Monoclinic RuCuAl2 from first principles

This crystal was modelled from NiCuAl2 (Cm) by replacing Ni by Ru.

Method
We optimised the atoms and lattice with plane-wave PBEsol, keeping the symmetry. For comparison we relaxed it with the machine-learned potential SevenNet-0.

Computing times, on virtual CPUs of a shared Intel Xeon server
Method | k-points | One run
PBEsol | 13×13×9 | 1.9 min on 1 CPU
HSE06 | 11×11×7 | 2.6 min on 4 CPUs
SevenNet-0 | n/a | under 1 s on 1 CPU
One run is the wall time to compute the 4-atom cell from scratch, at fixed geometry with those k-points, plus any analysis of its bands, orbitals and charges, which differs between methods.

The plasma energy is the unscreened one, from the bands' slopes on the Fermi surface, which was sampled on a fine grid of its own, and not on the k-mesh. It is not the plasmon's energy, which is shifted by transitions between bands. Among metals that have been measured, Drude fits to optical data mostly come within 10% of such values for simple and noble metals. They are up to about 40% lower for transition metals and their compounds, and lower still for strongly correlated ones. The mean over directions is a root mean square. The product ρλ of resistivity and mean free path follows from the Fermi surface alone, which was sampled on a fine grid of its own, and not on the k-mesh. It assumes one mean free path λ for all electrons, and gives neither ρ nor λ by itself. The smaller it is, the less resistivity a thin film's or wire's surfaces add. As a guide to real films it is rough: among metals that have been measured, fits to resistivity against thickness match it for some, and are larger for most, at times tenfold. The mean over directions is a harmonic one.

Structure
The crystal is monoclinic (Cm). Its primitive cell in fractional coordinates:
a, b, c = 4.854, 4.854, 3.959 Å; α, β, γ = 111.21°, 111.21°, 37.45°
Al 0.4898 0.4898 0.5209
Al 0.2568 0.2568 0.8207
Ru 0.0004 0.0004 0.0297
Cu 0.7538 0.7538 0.3193

Stability
At 0 K, SevenNet-0 finds no imaginary vibration in a supercell of 64 atoms.

Properties
Formation energy (eV/atom): PBEsol gives −0.458, SevenNet-0 gives −0.528
Volume per atom (Å³): PBEsol gives 13.11, SevenNet-0 gives 13.58
Drude plasma energy (mean over directions), in eV: PBEsol gives 4.01
Resistivity times mean free path, ρλ (mean over directions), in 10⁻¹⁶ Ω m²: PBEsol gives 21.0

It has no band gap in PBEsol. It has none in HSE06 either.